Relaxed structures: MgTiAgTl

The outermost plane of Tl on both faces of a (110) film of MgTiAgTl was replaced by Ga, In or Pb. The film has 16 atoms in its cell. They relaxed, at the in-plane lattice that an earlier step gave it.

A (110) film of MgTiAgTl, about 10 Å thick, relaxed in PBE:
16
Lattice="6.8026 0 0 0 4.8101 0 0 0 20.2153" pbc="T T F"
Tl 3.239 2.405 5.998
Mg 5.027 0 6.452
Ag 0.093 2.405 6.622
Ti 1.816 0 6.747
Ti 5.022 2.405 8.748
Mg 1.797 2.405 8.844
Tl 6.776 0 8.948
Ag 3.439 0 9.014
Ag 0.038 2.405 11.202
Tl 3.375 2.405 11.267
Mg 5.198 0 11.371
Ti 1.621 0 11.468
Ti 5.217 2.405 13.468
Ag 3.495 0 13.593
Mg 1.626 2.405 13.763
Tl 6.64 0 14.218

A (110) film of MgTiAgTl, about 10 Å thick, with Ga for the outermost Tl, spin-polarized, relaxed in PBE:
16
Lattice="6.8026 0 0 0 4.8101 0 0 0 21.2197" pbc="T T F"
Ga 3.204 2.405 6.842
Mg 4.971 0 6.96
Ag 0.2 2.405 7.101
Ti 1.956 0 7.287
Ti 4.923 2.405 9.088
Tl 6.775 0 9.409
Mg 1.795 2.405 9.378
Ag 3.386 0 9.672
Ag 6.787 2.405 11.548
Mg 5.196 0 11.842
Tl 3.374 2.405 11.811
Ti 1.521 0 12.132
Ti 5.358 2.405 13.933
Ag 3.602 0 14.119
Mg 1.569 2.405 14.26
Ga 6.605 0 14.378

A (110) film of MgTiAgTl, about 10 Å thick, with In for the outermost Tl, spin-polarized, relaxed in PBE:
16
Lattice="6.8026 0 0 0 4.8101 0 0 0 21.2197" pbc="T T F"
In 3.262 2.405 6.594
Mg 5.02 0 6.98
Ag 0.121 2.405 7.082
Ti 1.814 0 7.247
Ti 5.016 2.405 9.194
Mg 1.783 2.405 9.341
Tl 6.773 0 9.466
Ag 3.421 0 9.56
Ag 0.02 2.405 11.66
Tl 3.372 2.405 11.754
Mg 5.185 0 11.878
Ti 1.614 0 12.026
Ti 5.216 2.405 13.973
Ag 3.523 0 14.138
Mg 1.618 2.405 14.24
In 6.663 0 14.626

A (110) film of MgTiAgTl, about 10 Å thick, with Pb for the outermost Tl, spin-polarized, relaxed in PBE:
16
Lattice="6.8026 0 0 0 4.8101 0 0 0 21.2197" pbc="T T F"
Pb 3.198 2.405 6.456
Mg 5.1 0 6.997
Ag 0.069 2.405 7.09
Ti 1.778 0 7.237
Ti 5.034 2.405 9.23
Mg 1.789 2.405 9.31
Ag 3.454 0 9.536
Tl 6.788 0 9.498
Ag 0.053 2.405 11.684
Tl 3.387 2.405 11.722
Mg 5.19 0 11.91
Ti 1.632 0 11.989
Ti 5.18 2.405 13.983
Ag 3.47 0 14.129
Mg 1.699 2.405 14.223
Pb 6.599 0 14.764
